Relaxed structures: GdTaO4

In GdTaO4, one Ta atom in 4 was replaced by Re or Ir. All runs used one cell of 24 atoms, in which the atoms and the lattice relaxed.

Re substituting for Ta in GdTaO4 (C2/c), 1 in 4, spin-polarized, relaxed in PBEsol:
24
Lattice="-0.2385 -5.504 -3.8767 -0.2385 5.504 -3.8767 6.959 0 0.0032" pbc="T T T"
O 3.969 -0.325 -6.922
Re 2.192 1.02 -6.783
O 0.415 -0.325 -6.644
O 1.929 -2.289 -5.225
O 5.426 3.199 -5.21
O 2.329 0.347 -4.997
Gd 0.587 4.031 -4.859
Gd 4.036 -1.473 -4.831
Ta 0.561 -1.08 -4.845
O 5.746 0.333 -4.697
O 6.156 -2.305 -4.477
O 2.694 3.215 -4.465
O 3.755 -3.21 -3.255
O 0.313 2.31 -3.258
O 0.744 -0.333 -3.051
Gd 5.91 -4.047 -2.905
Ta 5.91 1.082 -2.905
Gd 2.431 1.481 -2.906
O 4.117 -0.333 -2.762
O 1.107 -3.21 -2.558
O 4.548 2.31 -2.555
O 6.075 0.333 -1.112
Ta 4.3 -1.08 -0.968
O 2.532 0.347 -0.816

Re substituting for Ta in GdTaO4 (C2/c), 1 in 4, spin-polarized, relaxed in r2SCAN:
24
Lattice="-0.2417 -5.5409 -3.8842 -0.2417 5.5409 -3.8842 7.0178 0 0.0054" pbc="T T T"
O 4.014 -0.335 -6.95
Re 2.209 1.045 -6.795
O 0.403 -0.335 -6.641
O 1.941 -2.296 -5.228
O 5.467 3.233 -5.211
O 2.36 0.352 -5.021
Ta 0.566 -1.1 -4.855
Gd 0.589 4.065 -4.867
Gd 4.07 -1.476 -4.84
O 5.781 0.344 -4.688
O 6.21 -2.308 -4.49
O 2.718 3.245 -4.478
O 3.79 -3.238 -3.254
O 0.313 2.314 -3.261
O 0.762 -0.344 -3.073
Gd 5.959 -4.079 -2.908
Ta 5.959 1.105 -2.908
Gd 2.45 1.484 -2.911
O 4.139 -0.344 -2.749
O 1.111 -3.238 -2.568
O 4.588 2.314 -2.561
O 6.137 0.344 -1.129
Ta 4.335 -1.1 -0.967
O 2.541 0.352 -0.801

Ir substituting for Ta in GdTaO4 (C2/c), 1 in 4, spin-polarized, relaxed in PBEsol:
24
Lattice="-0.2544 -5.4848 -3.9161 -0.2544 5.4848 -3.9161 6.9309 0 0.0336" pbc="T T T"
O 3.866 -0.355 -6.965
Ir 2.154 0.934 -6.84
O 0.442 -0.355 -6.716
O 1.91 -2.254 -5.251
O 5.372 3.191 -5.248
O 2.275 0.422 -4.965
Ta 0.544 -1.054 -4.872
Gd 0.567 4.008 -4.92
Gd 3.995 -1.477 -4.845
O 5.727 0.337 -4.726
O 6.121 -2.293 -4.483
O 2.652 3.23 -4.514
O 3.748 -3.251 -3.275
O 0.288 2.309 -3.293
O 0.71 -0.342 -3.059
Gd 5.874 -4.047 -2.908
Ta 5.874 1.067 -2.908
Gd 2.408 1.508 -2.924
O 4.107 -0.342 -2.79
O 1.068 -3.251 -2.574
O 4.528 2.309 -2.556
O 6.02 0.337 -1.09
Ta 4.272 -1.054 -0.977
O 2.542 0.422 -0.884

Ir substituting for Ta in GdTaO4 (C2/c), 1 in 4, spin-polarized, relaxed in r2SCAN:
24
Lattice="-0.2582 -5.5222 -3.9232 -0.2582 5.5222 -3.9232 6.985 0 0.0369" pbc="T T T"
O 3.908 -0.361 -6.988
Ir 2.168 0.945 -6.852
O 0.427 -0.361 -6.715
O 1.916 -2.255 -5.259
O 5.409 3.222 -5.25
O 2.307 0.432 -4.986
Ta 0.541 -1.072 -4.883
Gd 0.572 4.039 -4.931
Gd 4.021 -1.483 -4.849
O 5.761 0.344 -4.716
O 6.17 -2.301 -4.493
O 2.678 3.267 -4.522
O 3.774 -3.284 -3.283
O 0.286 2.313 -3.296
O 0.723 -0.351 -3.081
Gd 5.918 -4.08 -2.91
Ta 5.918 1.086 -2.91
Gd 2.426 1.517 -2.929
O 4.129 -0.351 -2.776
O 1.078 -3.284 -2.574
O 4.566 2.313 -2.562
O 6.076 0.344 -1.104
Ta 4.311 -1.072 -0.975
O 2.544 0.432 -0.871
